Relaxed structures: MnV2O4

In MnV2O4, one V atom in 8 was replaced by Ti, Co or Pb. All runs used one cell of 28 atoms, in which the atoms and the lattice relaxed.

MnV2O4 (I41/amd), spin-polarized, not the ground state, relaxed in r2SCAN+rVV10:
{"group": "I4_1/amd", "origin": 2, "cell": {"a": 5.985, "c": 8.471}, "sites": [["Mn", "4b", 0, 0.25, 0.375], ["O", "16h", 0, 0.0234, 0.7619], ["V", "8c", 0, 0, 0]]}

Ti substituting for V in MnV2O4 (I41/amd), 1 in 8, spin-polarized, not the ground state, relaxed in r2SCAN:
{"group": "P2/m", "cell": {"a": 6.004, "b": 6.083, "c": 8.475, "beta": 90.57}, "sites": [["Mn", "2m", 0.2463, 0, 0.6218], ["Mn", "2n", 0.2541, 0.5, 0.8735], ["O", "2m", 0.0316, 0, 0.2438], ["O", "2m", 0.4842, 0, 0.2324], ["O", "2n", 0.0189, 0.5, 0.264], ["O", "2n", 0.4679, 0.5, 0.2574], ["O", "4o", 0.2532, 0.275, 0.4866], ["O", "4o", 0.2591, 0.2247, 0.0091], ["Ti", "1d", 0.5, 0, 0], ["V", "1a", 0, 0, 0], ["V", "1f", 0, 0.5, 0.5], ["V", "1h", 0.5, 0.5, 0.5], ["V", "4o", 0.2487, 0.2505, 0.2487]]}

Ti substituting for V in MnV2O4 (I41/amd), 1 in 8, spin-polarized, not the ground state, relaxed in PBEsol:
{"group": "P2/m", "cell": {"a": 5.955, "b": 5.935, "c": 8.42, "beta": 90.43}, "sites": [["Mn", "2m", 0.2518, 0, 0.8759], ["Mn", "2n", 0.2482, 0.5, 0.6274], ["O", "2m", 0.0194, 0, 0.2621], ["O", "2m", 0.4793, 0, 0.2616], ["O", "2n", 0.0242, 0.5, 0.2384], ["O", "2n", 0.4784, 0.5, 0.2382], ["O", "4o", 0.2477, 0.2284, 0.4903], ["O", "4o", 0.2503, 0.272, 0.0113], ["Ti", "1c", 0, 0, 0.5], ["V", "1b", 0, 0.5, 0], ["V", "1e", 0.5, 0.5, 0], ["V", "1g", 0.5, 0, 0.5], ["V", "4o", 0.2511, 0.2488, 0.2503]]}

Ti substituting for V in MnV2O4 (I41/amd), 1 in 8, spin-polarized, not the ground state, relaxed in r2SCAN+rVV10:
{"group": "P2/m", "cell": {"a": 5.988, "b": 6.07, "c": 8.446, "beta": 90.58}, "sites": [["Mn", "2m", 0.2463, 0, 0.6217], ["Mn", "2n", 0.2537, 0.5, 0.8737], ["O", "2m", 0.0312, 0, 0.2438], ["O", "2m", 0.4843, 0, 0.2329], ["O", "2n", 0.019, 0.5, 0.2636], ["O", "2n", 0.4684, 0.5, 0.2573], ["O", "4o", 0.2529, 0.2748, 0.4869], ["O", "4o", 0.2588, 0.2249, 0.0089], ["Ti", "1d", 0.5, 0, 0], ["V", "1a", 0, 0, 0], ["V", "1f", 0, 0.5, 0.5], ["V", "1h", 0.5, 0.5, 0.5], ["V", "4o", 0.2487, 0.2505, 0.2487]]}

Co substituting for V in MnV2O4 (I41/amd), 1 in 8, spin-polarized, not the ground state, relaxed in r2SCAN:
{"group": "P2/m", "cell": {"a": 6.015, "b": 6.052, "c": 8.423, "beta": 90.77}, "sites": [["Co", "1d", 0.5, 0, 0], ["Mn", "2m", 0.2562, 0, 0.6238], ["Mn", "2n", 0.2579, 0.5, 0.8763], ["O", "2m", 0.0106, 0, 0.2332], ["O", "2m", 0.4551, 0, 0.2547], ["O", "2n", 0.0253, 0.5, 0.2564], ["O", "2n", 0.4743, 0.5, 0.2642], ["O", "4o", 0.2449, 0.2277, 0.0138], ["O", "4o", 0.2451, 0.2758, 0.4866], ["V", "1a", 0, 0, 0], ["V", "1f", 0, 0.5, 0.5], ["V", "1h", 0.5, 0.5, 0.5], ["V", "4o", 0.2438, 0.2496, 0.2465]]}

Co substituting for V in MnV2O4 (I41/amd), 1 in 8, spin-polarized, not the ground state, relaxed in PBEsol:
{"group": "P2/m", "cell": {"a": 5.945, "b": 5.887, "c": 8.409, "beta": 90.94}, "sites": [["Co", "1c", 0, 0, 0.5], ["Mn", "2m", 0.2477, 0, 0.8731], ["Mn", "2n", 0.2432, 0.5, 0.6235], ["O", "2m", 0.031, 0, 0.2505], ["O", "2m", 0.483, 0, 0.2613], ["O", "2n", 0.0236, 0.5, 0.2382], ["O", "2n", 0.481, 0.5, 0.2384], ["O", "4o", 0.2519, 0.2716, 0.0125], ["O", "4o", 0.2585, 0.2325, 0.4861], ["V", "1b", 0, 0.5, 0], ["V", "1e", 0.5, 0.5, 0], ["V", "1g", 0.5, 0, 0.5], ["V", "4o", 0.2516, 0.2475, 0.2534]]}

Co substituting for V in MnV2O4 (I41/amd), 1 in 8, spin-polarized, not the ground state, relaxed in r2SCAN+rVV10:
{"group": "P2/m", "cell": {"a": 5.999, "b": 6.038, "c": 8.393, "beta": 90.81}, "sites": [["Co", "1d", 0.5, 0, 0], ["Mn", "2m", 0.2563, 0, 0.6238], ["Mn", "2n", 0.2588, 0.5, 0.8764], ["O", "2m", 0.0107, 0, 0.2339], ["O", "2m", 0.4553, 0, 0.2545], ["O", "2n", 0.0244, 0.5, 0.2561], ["O", "2n", 0.4737, 0.5, 0.2637], ["O", "4o", 0.2451, 0.2277, 0.0133], ["O", "4o", 0.2453, 0.2756, 0.4869], ["V", "1a", 0, 0, 0], ["V", "1f", 0, 0.5, 0.5], ["V", "1h", 0.5, 0.5, 0.5], ["V", "4o", 0.2434, 0.2496, 0.2465]]}

Pb substituting for V in MnV2O4 (I41/amd), 1 in 8, spin-polarized, not the ground state, relaxed in r2SCAN:
{"group": "P2/m", "cell": {"a": 6.237, "b": 6.081, "c": 8.474, "beta": 93.46}, "sites": [["Mn", "2m", 0.2419, 0, 0.8774], ["Mn", "2n", 0.2411, 0.5, 0.6245], ["O", "2m", 0.0675, 0, 0.2178], ["O", "2m", 0.4962, 0, 0.2618], ["O", "2n", 0.0335, 0.5, 0.2353], ["O", "2n", 0.4861, 0.5, 0.2309], ["O", "4o", 0.2528, 0.2836, 0.0034], ["O", "4o", 0.2866, 0.2526, 0.4688], ["Pb", "1c", 0, 0, 0.5], ["V", "1b", 0, 0.5, 0], ["V", "1e", 0.5, 0.5, 0], ["V", "1g", 0.5, 0, 0.5], ["V", "4o", 0.2676, 0.2528, 0.2405]]}

Pb substituting for V in MnV2O4 (I41/amd), 1 in 8, spin-polarized, not the ground state, relaxed in r2SCAN+rVV10:
{"group": "P2/m", "cell": {"a": 6.224, "b": 6.056, "c": 8.445, "beta": 93.62}, "sites": [["Mn", "2m", 0.2417, 0, 0.8763], ["Mn", "2n", 0.2384, 0.5, 0.6248], ["O", "2m", 0.0681, 0, 0.2175], ["O", "2m", 0.4963, 0, 0.261], ["O", "2n", 0.0341, 0.5, 0.2357], ["O", "2n", 0.4876, 0.5, 0.2317], ["O", "4o", 0.2528, 0.2835, 0.0027], ["O", "4o", 0.2868, 0.253, 0.4691], ["Pb", "1c", 0, 0, 0.5], ["V", "1b", 0, 0.5, 0], ["V", "1e", 0.5, 0.5, 0], ["V", "1g", 0.5, 0, 0.5], ["V", "4o", 0.2685, 0.2532, 0.2404]]}
